Relaxed structures: Li2CdSnS4

Biaxial strain was applied to Li2CdSnS4 in the (001) plane. Positive strain is tensile. The atoms and the rest of the lattice relaxed, so that the only stress is the imposed one.

Li2CdSnS4 (Pmn21), relaxed in PBEsol:
{"group": "Pmn2_1", "cell": {"a": 7.941, "b": 6.935, "c": 6.492}, "sites": [["Cd", "2a", 0, 0.8422, 0.1948], ["Li", "4b", 0.2481, 0.6691, 0.6943], ["S", "2a", 0, 0.1847, 0.3221], ["S", "2a", 0, 0.8397, 0.805], ["S", "4b", 0.2428, 0.3391, 0.8212], ["Sn", "2a", 0, 0.1695, 0.6926]]}

Li2CdSnS4 (Pmn21), +1.2% biaxial strain in the (001) plane, relaxed in PBEsol:
{"group": "Pmn2_1", "cell": {"a": 8.036, "b": 7.018, "c": 6.435}, "sites": [["Cd", "2a", 0, 0.8422, 0.1974], ["Li", "4b", 0.2478, 0.6693, 0.697], ["S", "2a", 0, 0.1834, 0.3193], ["S", "2a", 0, 0.8417, 0.8033], ["S", "4b", 0.2421, 0.337, 0.8191], ["Sn", "2a", 0, 0.1692, 0.6933]]}

Li2CdSnS4 (Pmn21), +1.2% biaxial strain in the (001) plane, relaxed in r2SCAN:
{"group": "Pmn2_1", "cell": {"a": 8.097, "b": 7.069, "c": 6.483}, "sites": [["Cd", "2a", 0, 0.8419, 0.1974], ["Li", "4b", 0.248, 0.6688, 0.697], ["S", "2a", 0, 0.1835, 0.3222], ["S", "2a", 0, 0.8444, 0.8021], ["S", "4b", 0.2401, 0.3356, 0.8184], ["Sn", "2a", 0, 0.1696, 0.6931]]}

Li2CdSnS4 (Pmn21), +2.4% biaxial strain in the (001) plane, relaxed in PBEsol:
{"group": "Pmn2_1", "cell": {"a": 8.132, "b": 7.101, "c": 6.376}, "sites": [["Cd", "2a", 0, 0.8422, 0.1999], ["Li", "4b", 0.2477, 0.6695, 0.6998], ["S", "2a", 0, 0.1821, 0.3164], ["S", "2a", 0, 0.8435, 0.8013], ["S", "4b", 0.2414, 0.3349, 0.8171], ["Sn", "2a", 0, 0.1688, 0.6941]]}

Li2CdSnS4 (Pmn21), +2.4% biaxial strain in the (001) plane, relaxed in r2SCAN:
{"group": "Pmn2_1", "cell": {"a": 8.193, "b": 7.153, "c": 6.43}, "sites": [["Cd", "2a", 0, 0.8421, 0.2001], ["Li", "4b", 0.2478, 0.6692, 0.6992], ["S", "2a", 0, 0.1822, 0.3197], ["S", "2a", 0, 0.8464, 0.8007], ["S", "4b", 0.2394, 0.3337, 0.8164], ["Sn", "2a", 0, 0.1693, 0.694]]}

Li2CdSnS4 (Pmn21), +3.6% biaxial strain in the (001) plane, relaxed in PBEsol:
{"group": "Pmn2_1", "cell": {"a": 8.227, "b": 7.184, "c": 6.316}, "sites": [["Cd", "2a", 0, 0.8425, 0.2025], ["Li", "4b", 0.2476, 0.6701, 0.7024], ["S", "2a", 0, 0.1807, 0.3136], ["S", "2a", 0, 0.8453, 0.7994], ["S", "4b", 0.2407, 0.3328, 0.815], ["Sn", "2a", 0, 0.1684, 0.695]]}

Li2CdSnS4 (Pmn21), +3.6% biaxial strain in the (001) plane, relaxed in r2SCAN:
{"group": "Pmn2_1", "cell": {"a": 8.289, "b": 7.237, "c": 6.376}, "sites": [["Cd", "2a", 0, 0.8424, 0.2028], ["Li", "4b", 0.2478, 0.6699, 0.7013], ["S", "2a", 0, 0.1809, 0.3173], ["S", "2a", 0, 0.8483, 0.7993], ["S", "4b", 0.2387, 0.3317, 0.8143], ["Sn", "2a", 0, 0.1689, 0.695]]}

Li2CdSnS4 (Pmn21), +3.6% biaxial strain in the (001) plane, other dimensions held, relaxed in PBEsol:
{"group": "Pmn2_1", "cell": {"a": 8.227, "b": 7.184, "c": 6.492}, "sites": [["Cd", "2a", 0, 0.8444, 0.1986], ["Li", "4b", 0.2483, 0.6702, 0.6984], ["S", "2a", 0, 0.1798, 0.3215], ["S", "2a", 0, 0.8454, 0.8046], ["S", "4b", 0.2407, 0.3309, 0.8149], ["Sn", "2a", 0, 0.167, 0.6942]]}

Li2CdSnS4 (Pmn21), +3.6% biaxial strain in the (001) plane, other dimensions held, relaxed in r2SCAN:
{"group": "Pmn2_1", "cell": {"a": 8.289, "b": 7.237, "c": 6.538}, "sites": [["Cd", "2a", 0, 0.8443, 0.1989], ["Li", "4b", 0.2484, 0.67, 0.6981], ["S", "2a", 0, 0.1801, 0.3243], ["S", "2a", 0, 0.8483, 0.8035], ["S", "4b", 0.2387, 0.3298, 0.8142], ["Sn", "2a", 0, 0.1676, 0.6941]]}
